Relaxed structures: SnSe2O6

In SnSe2O6, a fraction x of the Sn atoms was replaced by Pb. Every composition used one cell of 18 atoms with 2 of these sites, and the atoms and the lattice relaxed.

SnSe2O6 (P21/c), relaxed in r2SCAN (our DFT code):
{"group": "P2_1/c", "cell": {"a": 4.809, "b": 8.593, "c": 7.032, "beta": 111.38}, "sites": [["O", "4e", 0.0827, 0.064, 0.7429], ["O", "4e", 0.2778, 0.1572, 0.1979], ["O", "4e", 0.3495, 0.6537, 0.5799], ["Se", "4e", 0.3616, 0.1505, 0.6878], ["Sn", "2a", 0, 0, 0]]}

SnSe2O6 (P21/c), relaxed in PBEsol+D3(BJ) (VASP):
{"group": "P2_1/c", "cell": {"a": 4.745, "b": 8.508, "c": 6.829, "beta": 109.16}, "sites": [["O", "4e", 0.095, 0.0586, 0.7347], ["O", "4e", 0.2846, 0.152, 0.2045], ["O", "4e", 0.3401, 0.6621, 0.5761], ["Se", "4e", 0.3813, 0.1541, 0.6842], ["Sn", "2a", 0, 0, 0]]}

SnSe2O6 (P21/c), relaxed in SCAN+rVV10 (VASP):
{"group": "P2_1/c", "cell": {"a": 4.759, "b": 8.541, "c": 6.877, "beta": 109.94}, "sites": [["O", "4e", 0.0878, 0.0559, 0.7349], ["O", "4e", 0.2756, 0.1594, 0.1945], ["O", "4e", 0.3484, 0.6552, 0.583], ["Se", "4e", 0.3693, 0.1482, 0.68], ["Sn", "2a", 0, 0, 0]]}

SnSe2O6 (P21/c), relaxed in WC (SIESTA):
{"group": "P2_1/c", "cell": {"a": 4.8, "b": 8.653, "c": 6.981, "beta": 110.08}, "sites": [["O", "4e", 0.0761, 0.074, 0.7354], ["O", "4e", 0.2994, 0.1381, 0.2219], ["O", "4e", 0.3394, 0.664, 0.5563], ["Se", "4e", 0.3822, 0.1626, 0.6961], ["Sn", "2a", 0, 0, 0]]}

SnPbSe4O12 (P-1), relaxed in PBEsol (our DFT code):
{"group": "P-1", "cell": {"a": 4.843, "b": 7.073, "c": 8.724, "alpha": 90.11, "beta": 90.3, "gamma": 109.28}, "sites": [["O", "2i", 0.0822, 0.7797, 0.152], ["O", "2i", 0.1658, 0.2504, 0.5743], ["O", "2i", 0.2193, 0.5657, 0.3469], ["O", "2i", 0.2821, 0.9237, 0.8347], ["O", "2i", 0.3551, 0.27, 0.0661], ["O", "2i", 0.4346, 0.7082, 0.6484], ["Pb", "1a", 0, 0, 0], ["Se", "2i", 0.1708, 0.7971, 0.3443], ["Se", "2i", 0.3229, 0.69, 0.8371], ["Sn", "1h", 0.5, 0.5, 0.5]]}

SnPbSe4O12 (P-1), relaxed in PBEsol+D3(BJ) (VASP):
{"group": "P-1", "cell": {"a": 4.818, "b": 6.927, "c": 8.636, "alpha": 87.44, "beta": 87.5, "gamma": 69.68}, "sites": [["O", "2i", 0.0489, 0.7573, 0.5926], ["O", "2i", 0.1119, 0.2772, 0.9677], ["O", "2i", 0.2282, 0.286, 0.6638], ["O", "2i", 0.3284, 0.8056, 0.8387], ["O", "2i", 0.3386, 0.8919, 0.1749], ["O", "2i", 0.3785, 0.4401, 0.363], ["Pb", "1a", 0, 0, 0], ["Se", "2i", 0.3575, 0.3317, 0.8385], ["Se", "2i", 0.3608, 0.8075, 0.6405], ["Sn", "1g", 0, 0.5, 0.5]]}

SnPbSe4O12 (P-1), relaxed in SCAN+rVV10 (VASP):
{"group": "P-1", "cell": {"a": 4.833, "b": 6.961, "c": 8.571, "alpha": 87.76, "beta": 87.78, "gamma": 69.76}, "sites": [["O", "2i", 0.0536, 0.7576, 0.586], ["O", "2i", 0.117, 0.2719, 0.9738], ["O", "2i", 0.2207, 0.2971, 0.6707], ["O", "2i", 0.3203, 0.8159, 0.8341], ["O", "2i", 0.3406, 0.8846, 0.1714], ["O", "2i", 0.3791, 0.4313, 0.3655], ["Pb", "1a", 0, 0, 0], ["Se", "2i", 0.3547, 0.3342, 0.8462], ["Se", "2i", 0.3586, 0.8118, 0.6359], ["Sn", "1g", 0, 0.5, 0.5]]}

SnPbSe4O12 (P-1), relaxed in WC (SIESTA):
{"group": "P-1", "cell": {"a": 4.92, "b": 7.02, "c": 8.756, "alpha": 90.91, "beta": 92.8, "gamma": 108.22}, "sites": [["O", "2i", 0.1402, 0.7899, 0.1492], ["O", "2i", 0.1619, 0.5342, 0.359], ["O", "2i", 0.2398, 0.2747, 0.6316], ["O", "2i", 0.2567, 0.9149, 0.8245], ["O", "2i", 0.3612, 0.2778, 0.0485], ["O", "2i", 0.4933, 0.7376, 0.6449], ["Pb", "1a", 0, 0, 0], ["Se", "2i", 0.1371, 0.7829, 0.3498], ["Se", "2i", 0.3326, 0.6837, 0.827], ["Sn", "1h", 0.5, 0.5, 0.5]]}

PbSe2O6 (P21/c), relaxed in r2SCAN (our DFT code):
{"group": "P2_1/c", "cell": {"a": 4.866, "b": 8.868, "c": 7.181, "beta": 110.04}, "sites": [["O", "4e", 0.0836, 0.0619, 0.7312], ["O", "4e", 0.2763, 0.1615, 0.2087], ["O", "4e", 0.3678, 0.6531, 0.5801], ["Pb", "2a", 0, 0, 0], ["Se", "4e", 0.3638, 0.1539, 0.6895]]}

PbSe2O6 (P21/c), relaxed in PBEsol (our DFT code):
{"group": "P2_1/c", "cell": {"a": 4.881, "b": 8.859, "c": 7.183, "beta": 109.72}, "sites": [["O", "4e", 0.09, 0.0667, 0.7342], ["O", "4e", 0.2848, 0.1531, 0.2192], ["O", "4e", 0.3602, 0.6596, 0.5729], ["Pb", "2a", 0, 0, 0], ["Se", "4e", 0.3724, 0.161, 0.6962]]}

PbSe2O6 (P21/c), relaxed in PBEsol+D3(BJ) (VASP):
{"group": "P2_1/c", "cell": {"a": 4.803, "b": 8.75, "c": 6.922, "beta": 106.43}, "sites": [["O", "4e", 0.1154, 0.0498, 0.7236], ["O", "4e", 0.2747, 0.1585, 0.2165], ["O", "4e", 0.3542, 0.6649, 0.5804], ["Pb", "2a", 0, 0, 0], ["Se", "4e", 0.391, 0.1589, 0.6842]]}

PbSe2O6 (P21/c), relaxed in SCAN+rVV10 (VASP):
{"group": "P2_1/c", "cell": {"a": 4.792, "b": 8.837, "c": 7.003, "beta": 108.54}, "sites": [["O", "4e", 0.0869, 0.0538, 0.7217], ["O", "4e", 0.2711, 0.1647, 0.2065], ["O", "4e", 0.3687, 0.6532, 0.5824], ["Pb", "2a", 0, 0, 0], ["Se", "4e", 0.3701, 0.1519, 0.6808]]}

PbSe2O6 (P21/c), relaxed in WC (SIESTA):
{"group": "P2_1/c", "cell": {"a": 4.855, "b": 8.97, "c": 7.12, "beta": 108.24}, "sites": [["O", "4e", 0.0832, 0.0681, 0.7225], ["O", "4e", 0.2883, 0.1454, 0.2326], ["O", "4e", 0.3625, 0.6624, 0.5602], ["Pb", "2a", 0, 0, 0], ["Se", "4e", 0.3831, 0.1667, 0.6959]]}
